Relaxed structures: MgLa6In

Films of MgLa6In with (010) faces were cut to different thicknesses. Each has the bulk's composition, and bare surfaces. Indices refer to the conventional cell of the ordered crystal (Cm). The in-plane lattice was held at the bulk's, and all atoms relaxed.

The (010) surface of MgLa6In (Cm), 3.8 Å film, relaxed in PBE:
16
Lattice="12.3749 -0.004 0 -6.1409 11.6424 0 0 0 14.8756" pbc="T T F"
Mg -0.352 5.896 6.235
La -3.489 9.242 6.446
La 5.418 0.104 6.477
La 2.942 8.796 6.503
La 9.201 2.423 6.709
La 2.643 2.895 6.686
In 5.068 5.585 6.653
La 5.567 11.612 7.333
La 8.638 5.79 7.542
La 6.131 8.244 8.166
La -0.427 8.716 8.19
In 1.998 11.406 8.222
La 6.012 2.975 8.373
La -0.418 3.421 8.43
La 2.347 5.925 8.398
Mg 2.719 0.075 8.64

The (010) surface of MgLa6In (Cm), 5.6 Å film, relaxed in PBE:
24
Lattice="12.3749 -0.004 0 -6.1409 11.6424 0 0 0 16.7511" pbc="T T F"
La 3.018 2.921 6.511
La 3.018 8.808 6.52
La 9.084 2.63 6.552
La -3.279 8.908 6.562
La -0.722 11.584 6.589
La 11.521 0.015 6.677
In 5.219 5.786 6.673
Mg -0.921 5.886 6.665
Mg 2.208 0.106 8.376
La 6.082 3.045 8.376
La -0.079 3.062 8.376
La 2.278 5.845 8.376
La 8.354 5.764 8.376
La 6.117 8.502 8.376
La -0.032 8.718 8.376
In 2.194 11.541 8.376
La 11.521 0.015 10.074
In 5.219 5.786 10.078
Mg -0.921 5.886 10.086
La 9.084 2.63 10.199
La 3.018 2.921 10.24
La 3.018 8.808 10.231
La -3.279 8.908 10.189
La -0.722 11.584 10.162

The (010) surface of MgLa6In (Cm), 7.5 Å film, relaxed in PBE:
32
Lattice="12.3749 -0.004 0 -6.1409 11.6424 0 0 0 18.6267" pbc="T T F"
La 9.116 2.677 6.475
La 2.965 2.894 6.521
La 2.995 8.813 6.511
La -3.227 8.898 6.52
Mg -0.95 5.855 6.616
La -0.755 11.636 6.601
La 11.487 0 6.744
In 5.101 5.788 6.915
In 2.138 11.592 8.209
Mg 2.13 0.055 8.325
La 8.474 5.805 8.331
La -0.007 8.633 8.446
La 6.188 3.045 8.478
La -0.061 3.093 8.497
La 2.209 5.832 8.45
La 6.193 8.489 8.539
La 9.264 2.668 10.088
La -3.131 8.915 10.13
La 3.117 8.866 10.149
La 5.28 0.011 10.177
La 3.064 2.812 10.181
Mg -0.941 5.876 10.302
La 5.404 11.626 10.296
In 5.209 5.771 10.418
In 2.03 11.609 11.712
La 8.416 5.821 11.882
Mg 2.121 0.034 12.01
La 2.315 5.815 12.026
La 6.065 2.992 12.116
La -0.156 3.077 12.107
La -0.105 8.715 12.106
La 6.046 8.498 12.152

The (010) surface of MgLa6In (Cm), 9.4 Å film, relaxed in PBE:
40
Lattice="12.3749 -0.004 0 -6.1409 11.6424 0 0 0 20.5023" pbc="T T F"
La 9.081 2.659 6.516
La 3.012 2.816 6.533
La 3.043 8.865 6.531
La -3.255 8.953 6.563
Mg -1.089 5.85 6.731
La -0.737 11.592 6.706
La 11.564 0.038 6.776
In 5.094 5.789 6.846
In 2.237 11.597 8.225
Mg 2.241 0.057 8.424
La 6.102 3.036 8.441
La 2.2 5.827 8.396
La 8.269 5.798 8.379
La -0.079 3.095 8.466
La 6.115 8.521 8.46
La -0.046 8.616 8.452
La 5.537 0.033 10.251
La 9.284 2.614 10.251
La 3.094 2.842 10.251
Mg -1.066 5.835 10.251
In 5.106 5.801 10.251
La -3.05 8.892 10.251
La 3.09 8.917 10.251
La 5.491 11.613 10.251
La -0.079 3.095 12.036
La 6.115 8.521 12.042
La -0.046 8.616 12.05
Mg 2.241 0.057 12.078
La 6.102 3.036 12.062
La 2.2 5.827 12.107
La 8.269 5.798 12.124
In 2.237 11.597 12.277
La 11.564 0.038 13.726
In 5.094 5.789 13.656
Mg -1.089 5.85 13.771
La -0.737 11.592 13.796
La -3.255 8.953 13.939
La 9.081 2.659 13.986
La 3.012 2.816 13.969
La 3.043 8.865 13.972
